Crystal record: ZrVPd2Si4 (P4/mmm)

This crystal was modelled from ZrTiPd2Si4 (Pm; itself made from TiSi by substitution) by replacing Ti by V.

The geometry is from PBEsol (VASP, 500 eV cutoff) under symmetry constraints.

Computing times, on virtual CPUs of a shared server
Method | k-points | One run
PBEsol (VASP) | 8×11×6 | 3.1 min on 1 CPU
One run is the wall time to compute the 8-atom cell from scratch, at fixed geometry with those k-points, plus any analysis of its bands, orbitals and charges, which differs between methods.

The cell's proportions changed by 30% as it relaxed. A machine-learned potential finds that this structure, once disturbed, distorts and gains at least 12 meV per atom. The density of states is a broadened average over interpolated bands, and can be 20% or more from the value at the Fermi level itself.

The crystal is tetragonal (P4/mmm). Its primitive cell in POSCAR format:
ZrVPd2Si4
1.0
0 -0.0161 4.1522
4.1522 0 0
0 6.599 0.0257
Si V Zr Pd
4 1 1 2
Direct
0.75 0.5 0.5267
0.25 0 0.5267
0.25 0 0.9733
0.75 0.5 0.9733
0.25 0.5 0.75
0.25 0.5 0.25
0.75 0 0.75
0.75 0 0.25

Property | PBEsol
Formation energy (eV/atom) | −0.558
Volume per atom (Å³) | 14.22
Density of states at E_F (states/eV per atom) | 0.51

It has no band gap in PBEsol.